Monoclinic Fe2S3N from first principles

Fe2S3N was built from FeN2 (Pnnm) by replacing 75% of the N by S in an ordered pattern.

How was it computed?
PBEsol: plane-wave DFT (our DFT code), gave the structure
MACE-MPA-0: machine-learned potential, relaxed for itself
r2SCAN: meta-GGA DFT (our DFT code), relaxed for itself

Computing times, on virtual CPUs of a shared AMD EPYC server
Method | k-points | One run
PBEsol (our DFT code) | 9×8×14 | 2.7 min on 1 CPU
r2SCAN (our DFT code) | 9×8×14 | 2.6 min on 1 CPU
MS1 (VASP) | 9×8×14 | not given
HSE06 (our DFT code) | 9×8×13 | 2 min on 12 CPUs
HSE06 (VASP) | 5×4×8 | not given
MACE-MPA-0 | n/a | under 1 s on 1 CPU
PBEsol+DMFT (w2dynamics) | 12×8×8 | not given
One run is the wall time to compute the 6-atom cell from scratch, at fixed geometry with those k-points, plus any analysis of its bands, orbitals and charges, which differs between methods. DMFT's k-points and times are for primitive cells, which can have fewer atoms, and one run covers its bands and all the iterations of its loop.

The formation energy's elemental references include the S8 molecule. The density of states is a broadened average over interpolated bands, and can be 20% or more from the value at the Fermi level itself. Bulk Fe2S3N was computed with parallel spins. At its relaxed geometry under PBEsol, the lower of two antiparallel starts ends within 15 meV per magnetic atom, so the true order is left open.

Where are the atoms?
The crystal is monoclinic (Pm). Its primitive cell in extended XYZ format, in Å:
6
Lattice="4.2429 0.0159 0 0.0195 5.1746 0 0 0 3.1606" pbc="T T T"
S 0.832 1.96 0
S 3.414 3.253 0
S 2.803 0.536 1.58
N 1.427 4.598 1.58
Fe 0.099 5.142 0
Fe 2.1 2.661 1.58

What is known of its stability?
At 0 K, PBEsol finds no imaginary vibration at the zone centre, though MACE-MPA-0 finds it unstable, with imaginary vibration in a supercell of 48 atoms (down to 75i cm⁻¹). Its PBEsol energy of mixing from FeN2 and FeS2 in the Pnnm structure is +217 meV/atom.

What does the calculation predict?
Property | PBEsol | MACE-MPA-0 | r2SCAN
Formation energy (eV/atom) | −0.344 | −0.116 | −0.169
Spin moment per atom (μB) | 0.13 | n/a | 0.16
Volume per atom (Å³) | 11.57 | 12.05 | 12.10
Bulk modulus (GPa) | 193 | 165 | 163
Density of states within 0.4 eV of E_F (states/eV per atom) | 0.52 | n/a | 0.19
Shear modulus (GPa) | 133 | 96 | 126

It has no band gap in PBEsol, and the states at the Fermi level are mainly Fe d. Dynamical mean-field theory (PBEsol+DMFT in w2dynamics; U = 7.2 eV and J = 0.82 eV on Fe d; a static U of 6 eV on N p and 3 eV on S p) describes the paramagnet at 600 K. Such results depend on U and J, and some true Mott insulators stay metals. The paramagnet is a metal whose quasiparticles are damped, so its mass enhancement is rough. It has a mass enhancement of 4.1 and unscreened d moments of up to 1.0 μB. These are doubtful, since the loop parted the Fe sites' d counts by 0.6 electrons, which may be an artefact of its fixed density.